Relaxed structures: AgCuCl2

In AgCuCl2, every Cl atom was replaced by Br or I. Each began in the structure of AgCuCl2, and the atoms and the lattice relaxed within its symmetry.

AgCuI2 (R-3m), unstable to distortion according to a learned potential, relaxed in PBEsol:
{"group": "R-3m", "cell": {"a": 4.061, "c": 20.395}, "sites": [["Ag", "3a", 0, 0, 0], ["Cu", "3b", 0, 0, 0.5], ["I", "6c", 0, 0, 0.243]]}

AgCuBr2 (R-3m), held on the lattice of AgCuCl2, relaxed in PBEsol:
{"group": "R-3m", "cell": {"a": 3.581, "c": 19.168}, "sites": [["Ag", "3a", 0, 0, 0], ["Br", "6c", 0, 0, 0.2412], ["Cu", "3b", 0, 0, 0.5]]}
